Relaxed structures: HfMoO5

A uniaxial stress strained HfMoO5 along [100]. Positive strain is tensile. Indices refer to the conventional cell of the ordered crystal (Pm). The atoms and the rest of the lattice relaxed, so that the only stress is the imposed one.

HfMoO5 (Pm), unstable to distortion according to a learned potential, relaxed in PBE (VASP):
{"group": "Pm", "cell": {"a": 3.964, "b": 3.796, "c": 6.563, "beta": 99.31}, "sites": [["Hf", "1a", 0.198, 0, 0.7931], ["Mo", "1a", 0.7681, 0, 0.2156], ["O", "1a", 0.3055, 0, 0.162], ["O", "1a", 0.747, 0, 0.9073], ["O", "1a", 0.9005, 0, 0.4872], ["O", "1b", 0.2673, 0.5, 0.7307], ["O", "1b", 0.8136, 0.5, 0.2041]]}

HfMoO5 (Pm), -3% uniaxial strain along [100], relaxed in PBE (VASP):
{"group": "Pm", "cell": {"a": 3.845, "b": 3.801, "c": 6.66, "beta": 98.59}, "sites": [["Hf", "1a", 0.2, 0, 0.7903], ["Mo", "1a", 0.7777, 0, 0.2198], ["O", "1a", 0.3014, 0, 0.1622], ["O", "1a", 0.745, 0, 0.9099], ["O", "1a", 0.8958, 0, 0.4867], ["O", "1b", 0.2637, 0.5, 0.7242], ["O", "1b", 0.8163, 0.5, 0.207]]}

HfMoO5 (Pm), -1.5% uniaxial strain along [100], relaxed in PBE (VASP):
{"group": "Pm", "cell": {"a": 3.905, "b": 3.799, "c": 6.609, "beta": 98.97}, "sites": [["Hf", "1a", 0.1992, 0, 0.7919], ["Mo", "1a", 0.7728, 0, 0.2175], ["O", "1a", 0.3032, 0, 0.1621], ["O", "1a", 0.7459, 0, 0.9085], ["O", "1a", 0.8989, 0, 0.4869], ["O", "1b", 0.2652, 0.5, 0.7277], ["O", "1b", 0.8148, 0.5, 0.2053]]}

HfMoO5 (Pm), +1.5% uniaxial strain along [100], relaxed in PBE (VASP):
{"group": "Pm", "cell": {"a": 4.023, "b": 3.793, "c": 6.523, "beta": 99.62}, "sites": [["Hf", "1a", 0.1959, 0, 0.7938], ["Mo", "1a", 0.7637, 0, 0.2138], ["O", "1a", 0.3082, 0, 0.1618], ["O", "1a", 0.7485, 0, 0.9064], ["O", "1a", 0.9012, 0, 0.4875], ["O", "1b", 0.2697, 0.5, 0.7337], ["O", "1b", 0.8127, 0.5, 0.203]]}

HfMoO5 (Pm), +3% uniaxial strain along [100], relaxed in PBE (VASP):
{"group": "Pm", "cell": {"a": 4.083, "b": 3.79, "c": 6.491, "beta": 99.95}, "sites": [["Hf", "1a", 0.1927, 0, 0.7939], ["Mo", "1a", 0.7598, 0, 0.212], ["O", "1a", 0.3116, 0, 0.1614], ["O", "1a", 0.7503, 0, 0.9057], ["O", "1a", 0.9015, 0, 0.4878], ["O", "1b", 0.2719, 0.5, 0.737], ["O", "1b", 0.8122, 0.5, 0.2022]]}

HfMoO5 (Pm), +3% uniaxial strain along [100], other dimensions held, relaxed in PBE (VASP):
{"group": "Pm", "cell": {"a": 4.083, "b": 3.796, "c": 6.568, "beta": 99.58}, "sites": [["Hf", "1a", 0.1904, 0, 0.7936], ["Mo", "1a", 0.7612, 0, 0.2125], ["O", "1a", 0.3132, 0, 0.1612], ["O", "1a", 0.7511, 0, 0.9074], ["O", "1a", 0.9028, 0, 0.4853], ["O", "1b", 0.2689, 0.5, 0.7379], ["O", "1b", 0.8124, 0.5, 0.2021]]}
